Relaxed structures: Zn4InGaO7

Biaxial strain was applied to Zn4InGaO7 in the (11-20) plane. Positive strain is tensile. The atoms and the rest of the lattice relaxed, so that the only stress is the imposed one.

Zn4InGaO7 (P63/mmc), -1.2% biaxial strain in the (11-20) plane, relaxed in r2SCAN:
{"group": "Cmcm", "cell": {"a": 3.323, "b": 5.611, "c": 32.441}, "sites": [["Ga", "4c", 0, 0.3292, 0.25], ["In", "4a", 0, 0, 0], ["O", "4c", 0, 0.0078, 0.75], ["O", "8f", 0, 0.0067, 0.6113], ["O", "8f", 0, 0.3321, 0.1898], ["O", "8f", 0, 0.3348, 0.0331], ["Zn", "8f", 0, 0.0057, 0.6715], ["Zn", "8f", 0, 0.3308, 0.093]]}

Zn4InGaO7 (P63/mmc), -1.2% biaxial strain in the (11-20) plane, relaxed in PBEsol:
{"group": "Cmcm", "cell": {"a": 3.323, "b": 5.612, "c": 32.428}, "sites": [["Ga", "4c", 0, 0.3287, 0.25], ["In", "4a", 0, 0, 0], ["O", "4c", 0, 0.0083, 0.75], ["O", "8f", 0, 0.0071, 0.6112], ["O", "8f", 0, 0.3318, 0.1896], ["O", "8f", 0, 0.3348, 0.0332], ["Zn", "8f", 0, 0.006, 0.6714], ["Zn", "8f", 0, 0.3302, 0.093]]}

Zn4InGaO7 (P63/mmc), -2.4% biaxial strain in the (11-20) plane, relaxed in r2SCAN:
{"group": "Cmcm", "cell": {"a": 3.369, "b": 5.543, "c": 32.047}, "sites": [["Ga", "4c", 0, 0.3224, 0.25], ["In", "4a", 0, 0, 0], ["O", "4c", 0, 0.0185, 0.75], ["O", "8f", 0, 0.0157, 0.6111], ["O", "8f", 0, 0.3288, 0.1895], ["O", "8f", 0, 0.3364, 0.0331], ["Zn", "8f", 0, 0.0141, 0.6716], ["Zn", "8f", 0, 0.3262, 0.0934]]}

Zn4InGaO7 (P63/mmc), -2.4% biaxial strain in the (11-20) plane, relaxed in PBEsol:
{"group": "Cmcm", "cell": {"a": 3.37, "b": 5.544, "c": 32.034}, "sites": [["Ga", "4c", 0, 0.3201, 0.25], ["In", "4a", 0, 0, 0], ["O", "4c", 0, 0.0209, 0.75], ["O", "8f", 0, 0.0176, 0.611], ["O", "8f", 0, 0.3268, 0.1893], ["O", "8f", 0, 0.3366, 0.0332], ["Zn", "8f", 0, 0.016, 0.6715], ["Zn", "8f", 0, 0.3241, 0.0934]]}

Zn4InGaO7 (P63/mmc), -3.6% biaxial strain in the (11-20) plane, relaxed in r2SCAN:
{"group": "Cmcm", "cell": {"a": 3.419, "b": 5.475, "c": 31.653}, "sites": [["Ga", "4c", 0, 0.315, 0.25], ["In", "4a", 0, 0, 0], ["O", "4c", 0, 0.0303, 0.75], ["O", "8f", 0, 0.0262, 0.6109], ["O", "8f", 0, 0.3251, 0.1892], ["O", "8f", 0, 0.3384, 0.0331], ["Zn", "8f", 0, 0.0233, 0.6718], ["Zn", "8f", 0, 0.3206, 0.0937]]}

Zn4InGaO7 (P63/mmc), -3.6% biaxial strain in the (11-20) plane, relaxed in PBEsol:
{"group": "Cmcm", "cell": {"a": 3.42, "b": 5.476, "c": 31.64}, "sites": [["Ga", "4c", 0, 0.3116, 0.25], ["In", "4a", 0, 0, 0], ["O", "4c", 0, 0.0338, 0.75], ["O", "8f", 0, 0.0292, 0.6108], ["O", "8f", 0, 0.3223, 0.189], ["O", "8f", 0, 0.3386, 0.0332], ["Zn", "8f", 0, 0.026, 0.6717], ["Zn", "8f", 0, 0.3173, 0.0937]]}

Zn4InGaO7 (P63/mmc), -3.6% biaxial strain in the (11-20) plane, other dimensions held, relaxed in r2SCAN:
{"group": "Cmcm", "cell": {"a": 3.279, "b": 5.475, "c": 31.653}, "sites": [["Ga", "4c", 0, 0.3286, 0.25], ["In", "4a", 0, 0, 0], ["O", "4c", 0, 0.0105, 0.75], ["O", "8f", 0, 0.0102, 0.6109], ["O", "8f", 0, 0.333, 0.1893], ["O", "8f", 0, 0.3366, 0.0334], ["Zn", "8f", 0, 0.0074, 0.6712], ["Zn", "8f", 0, 0.3297, 0.0934]]}

Zn4InGaO7 (P63/mmc), -3.6% biaxial strain in the (11-20) plane, other dimensions held, relaxed in PBEsol:
{"group": "Cmcm", "cell": {"a": 3.28, "b": 5.476, "c": 31.64}, "sites": [["Ga", "4c", 0, 0.3293, 0.25], ["In", "4a", 0, 0, 0], ["O", "4c", 0, 0.0098, 0.75], ["O", "8f", 0, 0.0103, 0.6108], ["O", "8f", 0, 0.3339, 0.1891], ["O", "8f", 0, 0.3367, 0.0335], ["Zn", "8f", 0, 0.0065, 0.6712], ["Zn", "8f", 0, 0.3296, 0.0934]]}
